Relaxed structures: CdAl2Te4

Biaxial strain was applied to CdAl2Te4 in the (001) plane. Positive strain is tensile. The atoms and the rest of the lattice relaxed, so that the only stress is the imposed one.

CdAl2Te4 (I-4), relaxed in LDA (GPAW):
{"group": "I-4", "cell": {"a": 6.041, "c": 11.691}, "sites": [["Al", "2b", 0, 0, 0.5], ["Al", "2c", 0, 0.5, 0.25], ["Cd", "2a", 0, 0, 0], ["Te", "8g", 0.2219, 0.7456, 0.6393]]}

CdAl2Te4 (I-4), -3% biaxial strain in the (001) plane, relaxed in LDA (GPAW):
{"group": "I-4", "cell": {"a": 5.861, "c": 12.064}, "sites": [["Al", "2b", 0, 0, 0.5], ["Al", "2c", 0, 0.5, 0.25], ["Cd", "2a", 0, 0, 0], ["Te", "8g", 0.2171, 0.7404, 0.6393]]}

CdAl2Te4 (I-4), -1.5% biaxial strain in the (001) plane, relaxed in LDA (GPAW):
{"group": "I-4", "cell": {"a": 5.952, "c": 11.881}, "sites": [["Al", "2b", 0, 0, 0.5], ["Al", "2c", 0, 0.5, 0.25], ["Cd", "2a", 0, 0, 0], ["Te", "8g", 0.2195, 0.743, 0.6393]]}

CdAl2Te4 (I-4), +1.5% biaxial strain in the (001) plane, relaxed in LDA (GPAW):
{"group": "I-4", "cell": {"a": 6.133, "c": 11.489}, "sites": [["Al", "2b", 0, 0, 0.5], ["Al", "2c", 0, 0.5, 0.25], ["Cd", "2a", 0, 0, 0], ["Te", "8g", 0.2244, 0.7482, 0.6394]]}

CdAl2Te4 (I-4), +3% biaxial strain in the (001) plane, relaxed in LDA (GPAW):
{"group": "I-4", "cell": {"a": 6.223, "c": 11.278}, "sites": [["Al", "2b", 0, 0, 0.5], ["Al", "2c", 0, 0.5, 0.25], ["Cd", "2a", 0, 0, 0], ["Te", "8g", 0.2267, 0.7508, 0.6395]]}

CdAl2Te4 (I-4), +3% biaxial strain in the (001) plane, other dimensions held, relaxed in LDA (GPAW):
{"group": "I-4", "cell": {"a": 6.223, "c": 11.688}, "sites": [["Al", "2b", 0, 0, 0.5], ["Al", "2c", 0, 0.5, 0.25], ["Cd", "2a", 0, 0, 0], ["Te", "8g", 0.2292, 0.7537, 0.6371]]}
